Relaxed structures: Fe3Ni7

Biaxial strain was applied to Fe3Ni7 in the (001) plane. Positive strain is tensile. Indices refer to the conventional cell of the ordered crystal (C2/m). On the cubic axes of the simpler crystal in which Fe and Ni aren't told apart, (001) is of the type {320}. The atoms and the rest of the lattice relaxed, so that the only stress is the imposed one.

Fe3Ni7 (C2/m), spin-polarized, relaxed in PBEsol:
{"group": "C2/m", "cell": {"a": 12.614, "b": 3.482, "c": 4.944, "beta": 101.23}, "sites": [["Fe", "2a", 0, 0, 0], ["Fe", "4i", 0.1993, 0, 0.6062], ["Ni", "2c", 0, 0, 0.5], ["Ni", "4i", 0.0989, 0.5, 0.8], ["Ni", "4i", 0.1002, 0.5, 0.3023], ["Ni", "4i", 0.2, 0, 0.1027]]}

Fe3Ni7 (C2/m), +1.5% biaxial strain in the (001) plane, spin-polarized, relaxed in r2SCAN:
{"group": "C2/m", "cell": {"a": 12.952, "b": 3.587, "c": 4.926, "beta": 103.14}, "sites": [["Fe", "2a", 0, 0, 0], ["Fe", "4i", 0.1965, 0, 0.612], ["Ni", "2c", 0, 0, 0.5], ["Ni", "4i", 0.0986, 0.5, 0.804], ["Ni", "4i", 0.1006, 0.5, 0.3067], ["Ni", "4i", 0.2003, 0, 0.1099]]}

Fe3Ni7 (C2/m), +1.5% biaxial strain in the (001) plane, spin-polarized, relaxed in PBEsol:
{"group": "C2/m", "cell": {"a": 12.8, "b": 3.534, "c": 4.902, "beta": 102.13}, "sites": [["Fe", "2a", 0, 0, 0], ["Fe", "4i", 0.1988, 0, 0.6068], ["Ni", "2c", 0, 0, 0.5], ["Ni", "4i", 0.0989, 0.5, 0.8002], ["Ni", "4i", 0.1002, 0.5, 0.3024], ["Ni", "4i", 0.1999, 0, 0.1037]]}

Fe3Ni7 (C2/m), +3% biaxial strain in the (001) plane, spin-polarized, relaxed in r2SCAN:
{"group": "C2/m", "cell": {"a": 13.146, "b": 3.64, "c": 4.897, "beta": 104.28}, "sites": [["Fe", "2a", 0, 0, 0], ["Fe", "4i", 0.1962, 0, 0.6122], ["Ni", "2c", 0, 0, 0.5], ["Ni", "4i", 0.0986, 0.5, 0.8045], ["Ni", "4i", 0.1003, 0.5, 0.3067], ["Ni", "4i", 0.2003, 0, 0.1117]]}

Fe3Ni7 (C2/m), +3% biaxial strain in the (001) plane, spin-polarized, relaxed in PBEsol:
{"group": "C2/m", "cell": {"a": 12.99, "b": 3.586, "c": 4.868, "beta": 103.29}, "sites": [["Fe", "2a", 0, 0, 0], ["Fe", "4i", 0.1981, 0, 0.6081], ["Ni", "2c", 0, 0, 0.5], ["Ni", "4i", 0.099, 0.5, 0.8008], ["Ni", "4i", 0.1003, 0.5, 0.3029], ["Ni", "4i", 0.1999, 0, 0.1058]]}

Fe3Ni7 (C2/m), +4.5% biaxial strain in the (001) plane, spin-polarized, relaxed in r2SCAN:
{"group": "C2/m", "cell": {"a": 13.341, "b": 3.693, "c": 4.871, "beta": 105.61}, "sites": [["Fe", "2a", 0, 0, 0], ["Fe", "4i", 0.196, 0, 0.6128], ["Ni", "2c", 0, 0, 0.5], ["Ni", "4i", 0.0987, 0.5, 0.8052], ["Ni", "4i", 0.1001, 0.5, 0.3069], ["Ni", "4i", 0.2003, 0, 0.1139]]}

Fe3Ni7 (C2/m), +4.5% biaxial strain in the (001) plane, spin-polarized, relaxed in PBEsol:
{"group": "C2/m", "cell": {"a": 13.182, "b": 3.638, "c": 4.84, "beta": 104.77}, "sites": [["Fe", "2a", 0, 0, 0], ["Fe", "4i", 0.1974, 0, 0.61], ["Ni", "2c", 0, 0, 0.5], ["Ni", "4i", 0.0991, 0.5, 0.8017], ["Ni", "4i", 0.1003, 0.5, 0.3038], ["Ni", "4i", 0.1998, 0, 0.1089]]}

Fe3Ni7 (C2/m), +4.5% biaxial strain in the (001) plane, other dimensions held, spin-polarized, relaxed in r2SCAN:
{"group": "C2/m", "cell": {"a": 13.333, "b": 3.693, "c": 4.973, "beta": 102.63}, "sites": [["Fe", "2a", 0, 0, 0], ["Fe", "4i", 0.1957, 0, 0.6122], ["Ni", "2c", 0, 0, 0.5], ["Ni", "4i", 0.0982, 0.5, 0.8046], ["Ni", "4i", 0.1004, 0.5, 0.3069], ["Ni", "4i", 0.2005, 0, 0.1114]]}

Fe3Ni7 (C2/m), +4.5% biaxial strain in the (001) plane, other dimensions held, spin-polarized, relaxed in PBEsol:
{"group": "C2/m", "cell": {"a": 13.178, "b": 3.638, "c": 4.952, "beta": 101.72}, "sites": [["Fe", "2a", 0, 0, 0], ["Fe", "4i", 0.1975, 0, 0.6088], ["Ni", "2c", 0, 0, 0.5], ["Ni", "4i", 0.0987, 0.5, 0.801], ["Ni", "4i", 0.1004, 0.5, 0.3036], ["Ni", "4i", 0.2, 0, 0.1064]]}
